Relaxed structures: SiS2

In SiS2, one Si atom in 16 was replaced by Ru, W or Ir. All runs used one cell of 48 atoms, in which the atoms and the lattice relaxed.

Ru substituting for Si in SiS2 (Ibam), 1 in 16, spin-polarized, relaxed in r2SCAN+rVV10:
{"group": "F222", "cell": {"a": 11.148, "b": 19.065, "c": 22.088}, "sites": [["Ru", "4b", 0, 0, 0.5], ["S", "16k", 0.12, 0.0604, 0.0535], ["S", "16k", 0.1246, 0.0592, 0.8027], ["S", "16k", 0.1246, 0.1912, 0.9281], ["S", "16k", 0.1247, 0.1913, 0.1776], ["S", "16k", 0.1253, 0.1906, 0.4278], ["S", "16k", 0.1253, 0.1905, 0.6773], ["S", "16k", 0.1254, 0.0585, 0.3031], ["S", "16k", 0.1376, 0.0592, 0.5529], ["Si", "4a", 0, 0, 0], ["Si", "8e", 0.2408, 0, 0], ["Si", "8g", 0, 0, 0.2502], ["Si", "8h", 0.25, 0.25, 0.1248], ["Si", "8h", 0.25, 0.25, 0.6246], ["Si", "8i", 0.25, 0.0004, 0.75], ["Si", "16k", 0, 0.2496, 0.3753]]}

Ru substituting for Si in SiS2 (Ibam), 1 in 16, spin-polarized, relaxed in rVV10:
{"group": "F222", "cell": {"a": 11.291, "b": 19.074, "c": 21.816}, "sites": [["Ru", "4b", 0, 0, 0.5], ["S", "16k", 0.1197, 0.061, 0.0546], ["S", "16k", 0.1244, 0.0599, 0.8037], ["S", "16k", 0.1245, 0.1907, 0.9291], ["S", "16k", 0.1247, 0.1907, 0.1789], ["S", "16k", 0.1254, 0.1898, 0.6783], ["S", "16k", 0.1254, 0.1899, 0.4288], ["S", "16k", 0.1256, 0.0589, 0.3044], ["S", "16k", 0.1378, 0.0597, 0.5542], ["Si", "4a", 0, 0, 0], ["Si", "8e", 0.2406, 0, 0], ["Si", "8g", 0, 0, 0.2503], ["Si", "8h", 0.25, 0.25, 0.125], ["Si", "8h", 0.25, 0.25, 0.6245], ["Si", "8i", 0.25, 0.0006, 0.75], ["Si", "16k", 0.0001, 0.2496, 0.3752]]}

W substituting for Si in SiS2 (Ibam), 1 in 16, relaxed in r2SCAN+rVV10:
{"group": "F222", "cell": {"a": 11.132, "b": 19.17, "c": 22.062}, "sites": [["S", "16k", 0.1204, 0.0602, 0.0534], ["S", "16k", 0.1246, 0.059, 0.8027], ["S", "16k", 0.1249, 0.1914, 0.9275], ["S", "16k", 0.1249, 0.1912, 0.6783], ["S", "16k", 0.125, 0.191, 0.4274], ["S", "16k", 0.1251, 0.1911, 0.1779], ["S", "16k", 0.1254, 0.0584, 0.3031], ["S", "16k", 0.1367, 0.061, 0.5542], ["Si", "4a", 0, 0, 0], ["Si", "8e", 0.2432, 0, 0], ["Si", "8g", 0, 0, 0.2501], ["Si", "8h", 0.25, 0.25, 0.1252], ["Si", "8h", 0.25, 0.25, 0.6254], ["Si", "8i", 0.25, 0.0005, 0.75], ["Si", "16k", 0.0001, 0.2499, 0.6253], ["W", "4b", 0, 0, 0.5]]}

W substituting for Si in SiS2 (Ibam), 1 in 16, relaxed in rVV10:
{"group": "F222", "cell": {"a": 11.296, "b": 19.128, "c": 21.83}, "sites": [["S", "16k", 0.1191, 0.0611, 0.0546], ["S", "16k", 0.1245, 0.0597, 0.8037], ["S", "16k", 0.1248, 0.1908, 0.9286], ["S", "16k", 0.125, 0.1906, 0.179], ["S", "16k", 0.125, 0.1905, 0.679], ["S", "16k", 0.1252, 0.1903, 0.4285], ["S", "16k", 0.1255, 0.0589, 0.3042], ["S", "16k", 0.1372, 0.0611, 0.555], ["Si", "4a", 0, 0, 0], ["Si", "8e", 0.241, 0, 0], ["Si", "8g", 0, 0, 0.2501], ["Si", "8h", 0.25, 0.25, 0.1253], ["Si", "8h", 0.25, 0.25, 0.6251], ["Si", "8i", 0.25, 0.0006, 0.75], ["Si", "16k", 0.0001, 0.2499, 0.6252], ["W", "4b", 0, 0, 0.5]]}

Ir substituting for Si in SiS2 (Ibam), 1 in 16, spin-polarized, relaxed in r2SCAN+rVV10:
48
Lattice="-0.0782 9.5404 -5.609 0.079 9.5425 5.6099 11.0716 0.0017 5.8023" pbc="T T T"
S 1.065 10.635 -3.006
Si 2.726 4.785 -1.352
Ir -0.019 9.525 -1.405
Si 5.469 9.546 -1.307
Si 2.72 14.313 -1.35
S 3.903 5.902 0.043
S 3.907 15.438 0.032
S 1.58 3.657 0.059
S 6.652 8.419 0.074
S 4.324 10.658 0.117
S 1.584 13.192 0.073
S 1.146 8.449 0.169
Si 10.99 9.544 1.413
Si 2.758 4.77 1.453
Si 5.517 9.54 1.497
Si 2.764 14.321 1.455
Si 0.044 9.552 1.578
S 3.927 3.634 2.841
S 9.886 8.447 2.827
S 3.949 13.203 2.842
S 6.693 1.136 2.893
S 9.453 3.656 2.934
S 1.622 5.896 2.871
S 7.131 5.901 2.949
S 4.383 8.417 2.921
S 1.242 10.71 2.892
S 6.707 10.661 2.878
S 9.451 13.19 2.921
S 1.629 15.454 2.871
S 4.363 17.982 2.908
S 7.129 15.437 2.962
Si 8.307 4.784 4.345
Si 5.564 9.547 4.302
Si 8.313 14.311 4.343
S 1.257 8.38 5.506
S 9.869 1.166 5.713
S 9.483 5.91 5.731
S 6.754 8.445 5.697
S 4.414 10.674 5.711
S 9.489 15.435 5.731
S 7.162 3.661 5.761
S 7.183 13.174 5.762
S 9.974 10.647 5.995
Si 8.349 4.778 7.148
Si 5.595 9.563 7.107
Si 8.353 14.31 7.149
S 9.929 8.388 8.699
Si 11.129 9.544 10.006
